Relaxed structures: YSc3In2N6

In YSc3In2N6, one N atom in 24 (site 1 of 6) was replaced by O, P or S. All runs used one cell of 48 atoms, in which the atoms and the lattice relaxed.

O substituting for N (site 1 of 6) in YSc3In2N6 (P3m1), 1 in 24, relaxed in r2SCAN:
{"group": "P3m1", "cell": {"a": 6.543, "c": 15.936}, "sites": [["In", "1a", 0, 0, 0.6688], ["In", "1b", "1/3", "2/3", 0.8399], ["In", "3d", 0.0001, 0.5, 0.668], ["In", "3d", 0.3407, 0.1703, 0.8372], ["N", "1a", 0, 0, 0.4068], ["N", "1b", "1/3", "2/3", 0.0815], ["N", "1b", "1/3", "2/3", 0.588], ["N", "1c", "2/3", "1/3", 0.2442], ["N", "1c", "2/3", "1/3", 0.753], ["N", "3d", 0.0001, 0.5, 0.4069], ["N", "3d", 0.1648, 0.3297, 0.7578], ["N", "3d", 0.1669, 0.3338, 0.2445], ["N", "3d", 0.3319, 0.1659, 0.0822], ["N", "3d", 0.333, 0.1665, 0.5865], ["N", "3d", 0.5004, 0.0008, 0.9241], ["O", "1a", 0, 0, 0.9283], ["Sc", "1a", 0, 0, 0.1652], ["Sc", "1b", "1/3", "2/3", 0.3251], ["Sc", "1c", "2/3", "1/3", 0.0042], ["Sc", "3d", 0.1688, 0.3377, 0.0058], ["Sc", "3d", 0.333, 0.1665, 0.3252], ["Sc", "3d", 0.5005, 0.0011, 0.166], ["Y", "1c", "2/3", "1/3", 0.4956], ["Y", "3d", 0.1665, 0.333, 0.4957]]}

O substituting for N (site 1 of 6) in YSc3In2N6 (P3m1), 1 in 24, relaxed in PBEsol:
{"group": "P3m1", "cell": {"a": 6.51, "c": 15.844}, "sites": [["In", "1a", 0, 0, 0.6681], ["In", "1b", "1/3", "2/3", 0.8405], ["In", "3d", 0.0001, 0.5001, 0.6673], ["In", "3d", 0.3408, 0.1704, 0.8377], ["N", "1a", 0, 0, 0.4063], ["N", "1b", "1/3", "2/3", 0.0821], ["N", "1b", "1/3", "2/3", 0.5869], ["N", "1c", "2/3", "1/3", 0.2443], ["N", "1c", "2/3", "1/3", 0.7527], ["N", "3d", 0.0001, 0.5, 0.4063], ["N", "3d", 0.1648, 0.3297, 0.7578], ["N", "3d", 0.1669, 0.3337, 0.2445], ["N", "3d", 0.332, 0.166, 0.0827], ["N", "3d", 0.333, 0.1665, 0.5854], ["N", "3d", 0.5004, 0.0008, 0.9253], ["O", "1a", 0, 0, 0.9299], ["Sc", "1a", 0, 0, 0.1655], ["Sc", "1b", "1/3", "2/3", 0.3249], ["Sc", "1c", "2/3", "1/3", 0.0049], ["Sc", "3d", 0.1687, 0.3375, 0.0063], ["Sc", "3d", 0.333, 0.1665, 0.325], ["Sc", "3d", 0.5005, 0.001, 0.1662], ["Y", "1c", "2/3", "1/3", 0.4951], ["Y", "3d", 0.1665, 0.333, 0.4951]]}

P substituting for N (site 1 of 6) in YSc3In2N6 (P3m1), 1 in 24, relaxed in r2SCAN:
{"group": "P3m1", "cell": {"a": 6.608, "c": 16.062}, "sites": [["In", "1a", 0, 0, 0.669], ["In", "1b", "1/3", "2/3", 0.8407], ["In", "3d", 0.0059, 0.5029, 0.6653], ["In", "3d", 0.3491, 0.1746, 0.8328], ["N", "1a", 0, 0, 0.4059], ["N", "1b", "1/3", "2/3", 0.087], ["N", "1b", "1/3", "2/3", 0.5796], ["N", "1c", "2/3", "1/3", 0.2466], ["N", "1c", "2/3", "1/3", 0.7533], ["N", "3d", 0.001, 0.5005, 0.928], ["N", "3d", 0.1672, 0.3345, 0.2476], ["N", "3d", 0.1706, 0.3413, 0.7495], ["N", "3d", 0.3333, 0.1667, 0.5843], ["N", "3d", 0.3347, 0.1673, 0.0887], ["N", "3d", 0.5006, 0.0013, 0.407], ["P", "1a", 0, 0, 0.9194], ["Sc", "1a", 0, 0, 0.1649], ["Sc", "1b", "1/3", "2/3", 0.3255], ["Sc", "1c", "2/3", "1/3", 0.002], ["Sc", "3d", 0.1762, 0.3524, 0.0096], ["Sc", "3d", 0.3316, 0.1658, 0.3265], ["Sc", "3d", 0.5031, 0.0061, 0.168], ["Y", "1c", "2/3", "1/3", 0.4964], ["Y", "3d", 0.1666, 0.3331, 0.496]]}

P substituting for N (site 1 of 6) in YSc3In2N6 (P3m1), 1 in 24, relaxed in PBEsol:
{"group": "P3m1", "cell": {"a": 6.573, "c": 15.968}, "sites": [["In", "1a", 0, 0, 0.6684], ["In", "1b", "1/3", "2/3", 0.8417], ["In", "3d", 0.0059, 0.5029, 0.6644], ["In", "3d", 0.3493, 0.1746, 0.833], ["N", "1a", 0, 0, 0.405], ["N", "1b", "1/3", "2/3", 0.0874], ["N", "1b", "1/3", "2/3", 0.5781], ["N", "1c", "2/3", "1/3", 0.2462], ["N", "1c", "2/3", "1/3", 0.7529], ["N", "3d", 0.0005, 0.5002, 0.9295], ["N", "3d", 0.1675, 0.335, 0.2477], ["N", "3d", 0.1709, 0.3418, 0.7496], ["N", "3d", 0.333, 0.1665, 0.5833], ["N", "3d", 0.3337, 0.1669, 0.0892], ["N", "3d", 0.5009, 0.0017, 0.4066], ["P", "1a", 0, 0, 0.92], ["Sc", "1a", 0, 0, 0.1651], ["Sc", "1b", "1/3", "2/3", 0.3251], ["Sc", "1c", "2/3", "1/3", 0.0024], ["Sc", "3d", 0.1762, 0.3524, 0.0106], ["Sc", "3d", 0.3314, 0.1657, 0.3263], ["Sc", "3d", 0.5031, 0.0063, 0.1683], ["Y", "1c", "2/3", "1/3", 0.4956], ["Y", "3d", 0.1666, 0.3331, 0.4954]]}

S substituting for N (site 1 of 6) in YSc3In2N6 (P3m1), 1 in 24, relaxed in r2SCAN:
{"group": "P3m1", "cell": {"a": 6.59, "c": 16.06}, "sites": [["In", "1a", 0, 0, 0.6679], ["In", "1b", "1/3", "2/3", 0.8413], ["In", "3d", 0.0049, 0.5024, 0.6647], ["In", "3d", 0.3526, 0.1763, 0.8314], ["N", "1a", 0, 0, 0.4067], ["N", "1b", "1/3", "2/3", 0.0861], ["N", "1b", "1/3", "2/3", 0.5834], ["N", "1c", "2/3", "1/3", 0.2462], ["N", "1c", "2/3", "1/3", 0.7494], ["N", "3d", 0.1669, 0.3338, 0.2465], ["N", "3d", 0.1677, 0.3354, 0.7533], ["N", "3d", 0.333, 0.1665, 0.5852], ["N", "3d", 0.3334, 0.1667, 0.0857], ["N", "3d", 0.5002, 0.0004, 0.4072], ["N", "3d", 0.5003, 0.0006, 0.9251], ["S", "1a", 0, 0, 0.9225], ["Sc", "1a", 0, 0, 0.1667], ["Sc", "1b", "1/3", "2/3", 0.3258], ["Sc", "1c", "2/3", "1/3", 0.0033], ["Sc", "3d", 0.1761, 0.3521, 0.0121], ["Sc", "3d", 0.3321, 0.1661, 0.3264], ["Sc", "3d", 0.5026, 0.0053, 0.1692], ["Y", "1c", "2/3", "1/3", 0.4954], ["Y", "3d", 0.1664, 0.3328, 0.4949]]}

S substituting for N (site 1 of 6) in YSc3In2N6 (P3m1), 1 in 24, relaxed in PBEsol:
{"group": "P3m1", "cell": {"a": 6.555, "c": 15.964}, "sites": [["In", "1a", 0, 0, 0.6672], ["In", "1b", "1/3", "2/3", 0.8421], ["In", "3d", 0.0049, 0.5024, 0.664], ["In", "3d", 0.3525, 0.1763, 0.8318], ["N", "1a", 0, 0, 0.4061], ["N", "1b", "1/3", "2/3", 0.0869], ["N", "1b", "1/3", "2/3", 0.5822], ["N", "1c", "2/3", "1/3", 0.2462], ["N", "1c", "2/3", "1/3", 0.7489], ["N", "3d", 0.1669, 0.3338, 0.2465], ["N", "3d", 0.1678, 0.3356, 0.7535], ["N", "3d", 0.3328, 0.1664, 0.5842], ["N", "3d", 0.3333, 0.1666, 0.0862], ["N", "3d", 0.5002, 0.0004, 0.4067], ["N", "3d", 0.5003, 0.0006, 0.9265], ["S", "1a", 0, 0, 0.9235], ["Sc", "1a", 0, 0, 0.1669], ["Sc", "1b", "1/3", "2/3", 0.3256], ["Sc", "1c", "2/3", "1/3", 0.004], ["Sc", "3d", 0.176, 0.3521, 0.0127], ["Sc", "3d", 0.3321, 0.1661, 0.3261], ["Sc", "3d", 0.5026, 0.0051, 0.1694], ["Y", "1c", "2/3", "1/3", 0.4948], ["Y", "3d", 0.1664, 0.3327, 0.4943]]}
